Relaxed structures: SrSiO3

One point defect at a time was put into SrSiO3: O vacancy; Si vacancy; Sr vacancy. The perfect cell has 40 atoms. Its lattice was held, and the atoms relaxed.

A neutral O vacancy in SrSiO3 (Pm-3m), 40-atom cell, relaxed in r2SCAN (VASP):
{"group": "P4/mmm", "cell": {"a": 7.325, "c": 7.325}, "sites": [["O", "1b", 0, 0, 0.5], ["O", "1c", 0.5, 0.5, 0], ["O", "1d", 0.5, 0.5, 0.5], ["O", "2e", 0, 0.5, 0.5], ["O", "2f", 0, 0.5, 0], ["O", "8s", 0, 0.2517, 0.2504], ["O", "8t", 0.2503, 0.5, 0.2492], ["Si", "2g", 0, 0, 0.2556], ["Si", "2h", 0.5, 0.5, 0.2475], ["Si", "4i", 0, 0.5, 0.2498], ["Sr", "4j", 0.2472, 0.2472, 0], ["Sr", "4k", 0.2522, 0.2522, 0.5]]}

A neutral O vacancy in SrSiO3 (Pm-3m), 40-atom cell, relaxed in PBEsol (Quantum ESPRESSO):
{"group": "P4/mmm", "cell": {"a": 7.306, "c": 7.306}, "sites": [["O", "1b", 0, 0, 0.5], ["O", "1c", 0.5, 0.5, 0], ["O", "1d", 0.5, 0.5, 0.5], ["O", "2e", 0, 0.5, 0.5], ["O", "2f", 0, 0.5, 0], ["O", "8s", 0, 0.2515, 0.2493], ["O", "8t", 0.2503, 0.5, 0.2495], ["Si", "2g", 0, 0, 0.2541], ["Si", "2h", 0.5, 0.5, 0.2481], ["Si", "4i", 0, 0.5, 0.2496], ["Sr", "4j", 0.2477, 0.2477, 0], ["Sr", "4k", 0.2518, 0.2518, 0.5]]}

A neutral Si vacancy in SrSiO3 (Pm-3m), 40-atom cell, spin-polarized, relaxed in r2SCAN (VASP):
{"group": "Pm-3m", "cell": {"a": 7.325}, "sites": [["O", "6e", 0, 0, 0.2769], ["O", "6f", 0.252, 0.5, 0.5], ["O", "12h", 0, 0.2575, 0.5], ["Si", "1b", 0.5, 0.5, 0.5], ["Si", "3c", 0, 0.5, 0.5], ["Si", "3d", 0, 0, 0.5], ["Sr", "8g", 0.243, 0.243, 0.243]]}

A neutral Si vacancy in SrSiO3 (Pm-3m), 40-atom cell, spin-polarized, relaxed in PBEsol (Quantum ESPRESSO):
{"group": "Pm-3m", "cell": {"a": 7.306}, "sites": [["O", "6e", 0, 0, 0.2747], ["O", "6f", 0.2517, 0.5, 0.5], ["O", "12h", 0, 0.2567, 0.5], ["Si", "1b", 0.5, 0.5, 0.5], ["Si", "3c", 0, 0.5, 0.5], ["Si", "3d", 0, 0, 0.5], ["Sr", "8g", 0.243, 0.243, 0.243]]}

A neutral Sr vacancy in SrSiO3 (Pm-3m), 40-atom cell, relaxed in r2SCAN (VASP):
{"group": "Pm-3m", "cell": {"a": 7.325}, "sites": [["O", "12i", 0, 0.2513, 0.2513], ["O", "12j", 0.2486, 0.2486, 0.5], ["Si", "8g", 0.243, 0.243, 0.243], ["Sr", "1b", 0.5, 0.5, 0.5], ["Sr", "3c", 0, 0.5, 0.5], ["Sr", "3d", 0, 0, 0.5]]}

A neutral Sr vacancy in SrSiO3 (Pm-3m), 40-atom cell, relaxed in PBEsol (Quantum ESPRESSO):
{"group": "Pm-3m", "cell": {"a": 7.306}, "sites": [["O", "12i", 0, 0.2519, 0.2519], ["O", "12j", 0.2491, 0.2491, 0.5], ["Si", "8g", 0.2438, 0.2438, 0.2438], ["Sr", "1b", 0.5, 0.5, 0.5], ["Sr", "3c", 0, 0.5, 0.5], ["Sr", "3d", 0, 0, 0.5]]}
